Relaxed structures: Co3Ga3Ge

One point defect at a time was put into Co3Ga3Ge: Ge-on-Co antisite; Ga vacancy; Ge vacancy. The perfect cell has 28 atoms. Its lattice was held, and the atoms relaxed.

Co3Ga3Ge (R-3m), spin-polarized, relaxed in r2SCAN:
{"group": "R-3m", "cell": {"a": 7.965, "c": 4.949}, "sites": [["Co", "9d", 0, 0.5, 0.5], ["Ga", "9e", 0, 0.5, 0], ["Ge", "3a", 0, 0, 0]]}

Co3Ga3Ge (R-3m), spin-polarized, relaxed in PBEsol:
{"group": "R-3m", "cell": {"a": 7.938, "c": 4.928}, "sites": [["Co", "9d", 0, 0.5, 0.5], ["Ga", "9e", 0, 0.5, 0], ["Ge", "3a", 0, 0, 0]]}

A neutral Ge-on-Co antisite in Co3Ga3Ge (R-3m), 28-atom cell, spin-polarized, relaxed in r2SCAN:
{"group": "C2/m", "cell": {"a": 13.796, "b": 7.965, "c": 8.043, "beta": 124.87}, "sites": [["Co", "2c", 0, 0, 0.5], ["Co", "4e", 0.25, 0.25, 0], ["Co", "4f", 0.25, 0.25, 0.5], ["Co", "4i", 0.2499, 0, 0.2529], ["Co", "8j", 0.0003, 0.2447, 0.7444], ["Ga", "4i", 0.1222, 0.5, 0.3903], ["Ga", "4i", 0.1283, 0, 0.8726], ["Ga", "8j", 0.1219, 0.2317, 0.1218], ["Ga", "8j", 0.1289, 0.2426, 0.6284], ["Ge", "2b", 0, 0.5, 0], ["Ge", "4i", 0.122, 0.5, 0.8466], ["Ge", "4i", 0.1268, 0, 0.3816]]}

A neutral Ge-on-Co antisite in Co3Ga3Ge (R-3m), 28-atom cell, spin-polarized, relaxed in PBEsol:
{"group": "C2/m", "cell": {"a": 13.749, "b": 7.938, "c": 8.011, "beta": 124.9}, "sites": [["Co", "2c", 0, 0, 0.5], ["Co", "4e", 0.25, 0.25, 0], ["Co", "4f", 0.25, 0.25, 0.5], ["Co", "4i", 0.2496, 0, 0.2524], ["Co", "8j", 0, 0.2453, 0.7444], ["Ga", "4i", 0.1224, 0.5, 0.3911], ["Ga", "4i", 0.1281, 0, 0.8722], ["Ga", "8j", 0.1223, 0.2323, 0.1219], ["Ga", "8j", 0.129, 0.2423, 0.6286], ["Ge", "2b", 0, 0.5, 0], ["Ge", "4i", 0.1223, 0.5, 0.8469], ["Ge", "4i", 0.1265, 0, 0.3813]]}

A neutral Ga vacancy in Co3Ga3Ge (R-3m), 28-atom cell, spin-polarized, relaxed in r2SCAN:
{"group": "C2/m", "cell": {"a": 13.796, "b": 7.965, "c": 8.043, "beta": 124.87}, "sites": [["Co", "4i", 0.1256, 0.5, 0.8725], ["Co", "4i", 0.1271, 0, 0.3809], ["Co", "8j", 0.1241, 0.2508, 0.6249], ["Co", "8j", 0.1262, 0.2541, 0.1269], ["Ga", "2d", 0, 0.5, 0.5], ["Ga", "4e", 0.25, 0.25, 0], ["Ga", "4f", 0.25, 0.25, 0.5], ["Ga", "4i", 0.249, 0.5, 0.2507], ["Ga", "8j", 0.0025, 0.2398, 0.7589], ["Ge", "2b", 0, 0.5, 0], ["Ge", "2c", 0, 0, 0.5], ["Ge", "4i", 0.2394, 0, 0.2348]]}

A neutral Ga vacancy in Co3Ga3Ge (R-3m), 28-atom cell, spin-polarized, relaxed in PBEsol:
{"group": "C2/m", "cell": {"a": 13.749, "b": 7.938, "c": 8.011, "beta": 124.9}, "sites": [["Co", "4i", 0.1257, 0.5, 0.8718], ["Co", "4i", 0.1273, 0, 0.3804], ["Co", "8j", 0.1239, 0.2507, 0.6246], ["Co", "8j", 0.126, 0.2543, 0.1274], ["Ga", "2d", 0, 0.5, 0.5], ["Ga", "4e", 0.25, 0.25, 0], ["Ga", "4f", 0.25, 0.25, 0.5], ["Ga", "4i", 0.2491, 0.5, 0.2506], ["Ga", "8j", 0.0031, 0.2387, 0.7599], ["Ge", "2b", 0, 0.5, 0], ["Ge", "2c", 0, 0, 0.5], ["Ge", "4i", 0.2381, 0, 0.2318]]}

A neutral Ge vacancy in Co3Ga3Ge (R-3m), 28-atom cell, spin-polarized, relaxed in r2SCAN:
{"group": "R-3m", "cell": {"a": 7.965, "c": 19.796}, "sites": [["Co", "18h", 0.0026, 0.5013, 0.1262], ["Co", "18h", 0.0115, 0.5058, 0.376], ["Ga", "9d", 0, 0.5, 0.5], ["Ga", "9e", 0, 0.5, 0], ["Ga", "18h", 0.0195, 0.5098, 0.7475], ["Ge", "3b", 0, 0, 0.5], ["Ge", "6c", 0, 0, 0.2503]]}

A neutral Ge vacancy in Co3Ga3Ge (R-3m), 28-atom cell, spin-polarized, relaxed in PBEsol:
{"group": "R-3m", "cell": {"a": 7.938, "c": 19.711}, "sites": [["Co", "18h", 0.0032, 0.5016, 0.1263], ["Co", "18h", 0.0121, 0.506, 0.376], ["Ga", "9d", 0, 0.5, 0.5], ["Ga", "9e", 0, 0.5, 0], ["Ga", "18h", 0.0213, 0.5106, 0.7475], ["Ge", "3b", 0, 0, 0.5], ["Ge", "6c", 0, 0, 0.2499]]}
